Monoclinic Ni5Pt3Pd6Al2 from first principles

Ni5Pt3Pd6Al2 was modelled from Pt4Pd3Al (I4/mmm) by replacing 62.5% of the Pt by Ni in an ordered pattern.

Method
We optimised the atoms and lattice with plane-wave r2SCAN in our DFT code, keeping the symmetry. We then ran the hybrid HSE06 (our DFT code) on the result. For comparison we relaxed it with PBEsol (our DFT code).

Computing times, on virtual CPUs of a shared AMD EPYC server
Method | k-points | One run
r2SCAN (our DFT code) | 5×6×6 | 2.6 min on 6 CPUs
r2SCAN (VASP) | 5×6×6 | not given
PBEsol (our DFT code) | 5×6×6 | 3.6 min on 4 CPUs
r2SCAN (our DFT code, second run) | 5×6×6 | 5.5 min on 2 CPUs
HSE06 (our DFT code) | 5×6×6 | 11 min on 16 CPUs
HSEsol (our DFT code) | 5×6×6 | 8.9 min on 16 CPUs
One run is the wall time to compute the 16-atom cell from scratch, at fixed geometry with those k-points, plus any analysis of its bands, orbitals and charges, which differs between methods.

r2SCAN tends to overstate a metal's moments. HSE06 tends to make a metal's bands too wide and its moments too large, so a GGA is often nearer to measurement. The density of states is a broadened average over interpolated bands, and can be 20% or more from the value at the Fermi level itself. The spins were started parallel, and another order may lie lower.

Structure
The crystal is monoclinic (C2). Its primitive cell in POSCAR format:
Ni5Pt3Pd6Al2
1.0
-3.8008 3.7246 0
-3.8039 -3.7278 0
1.902 1.8639 7.6357
Al Pd Ni Pt
2 6 5 3
Direct
0.0115 0.5113 0.0027
0.4885 0.9915 0.0027
0.9749 0.0185 0.9914
0.5251 0.4729 0.9914
0.0004 0.2487 0.4986
0.4996 0.75 0.4986
0.5019 0.2533 0.5108
0.9981 0.7575 0.5108
0.75 0.376 0.2521
0.25 0.8732 0.2464
0.75 0.1214 0.7429
0.75 0.6261 0.7523
0.25 0.1266 0.7532
0.25 0.6315 0.763
0.75 0.8712 0.2424
0.25 0.3703 0.2406

Properties
Formation energy (eV/atom): r2SCAN gives −0.296, PBEsol gives −0.286
Spin moment per atom (μB): r2SCAN gives 0.32, HSE06 gives 0.34, PBEsol gives 0.23
Volume per atom (Å³): r2SCAN gives 13.52, PBEsol gives 13.25
Density of states within 0.4 eV of E_F (states/eV per atom): r2SCAN gives 0.77, HSE06 gives 0.31, PBEsol gives 1.13

It has no band gap in r2SCAN, and the states at the Fermi level are mainly Ni d and Pd d. It has none in HSE06 or HSEsol either. With 7×7×7 k-points in place of 5×6×6, r2SCAN gives a spin moment per atom of 0.27 μB.